Crystal record: Ca2CuZnO4 (P4/mmm)

This crystal was built from Ba2CuZnO4 (P4/mmm) by replacing Ba by Ca.

The DFT code relaxed the cell in r2SCAN, with the DFT code's soft PAW datasets, plane waves to 500 eV, Gaussian smearing of 0.1 eV. A copy was also relaxed with the hybrid HSE06 and the machine-learned potential SevenNet-l3i5.

Computing times, on virtual CPUs of a shared Intel Xeon server
Method | k-points | One run
r2SCAN | 11×11×5 | 2.2 min on 1 CPU
r2SCAN (second run) | 11×11×5 | 1.9 min on 2 CPUs
HSE06 | 9×9×4 | 92 s on 4 CPUs
SevenNet-l3i5 | n/a | under 1 s on 1 CPU
PBEsol+DMFT (w2dynamics) | 10×10×4 | not given
One run is the wall time to compute the 8-atom cell from scratch, at fixed geometry with those k-points, plus any analysis of its bands, orbitals and charges, which differs between methods. DMFT's k-points and times are for primitive cells, which can have fewer atoms, and one run covers its bands and all the iterations of its loop.

A machine-learned potential finds that this structure, once disturbed, distorts and gains at least 53 meV per atom. HSE06 tends to make a metal's bands too wide and its moments too large, so a GGA is often nearer to measurement. The density of states is a broadened average over interpolated bands, and can be 20% or more from the value at the Fermi level itself. A review of the runs doubts the band gap from PBEsol+DMFT (w2dynamics), as the run may have ended in a false, metastable or unconverged electronic or spin state.

The crystal is tetragonal (P4/mmm). Its primitive cell in fractional coordinates:
a, b, c = 3.694, 3.694, 8.571 Å; α, β, γ = 90°, 90°, 90°
O 0 0.5 0
O 0.5 0 0
O 0.5 0.5 0.2951
O 0.5 0.5 0.7049
Cu 0.5 0.5 0
Zn 0.5 0.5 0.5
Ca 0 0 0.1836
Ca 0 0 0.8164

Property | r2SCAN | HSE06 | SevenNet-l3i5
Formation energy (eV/atom) | −1.954 | −1.738 | −1.756
Volume per atom (Å³) | 14.61 | 14.89 | 15.21
Density of states at E_F (states/eV per atom) | 0.10 | 0.07 | n/a
Highest phonon at Γ (cm⁻¹) | 771 | n/a | 715

It has no band gap in r2SCAN, and the states at the Fermi level are mainly Cu d and O p. It has none in HSE06 either. Dynamical mean-field theory (PBEsol+DMFT in w2dynamics; U = 9.4 eV and J = 0.98 eV on Cu d; a static U of 8 eV on O p) describes the paramagnet at 600 K. Such results depend on U and J, and some true Mott insulators stay metals. The paramagnet is a Fermi liquid. It has a mass enhancement of 3.4 and no large unscreened d moment.

At 0 K, r2SCAN finds it unstable, with imaginary vibration at the zone centre (down to 105i cm⁻¹).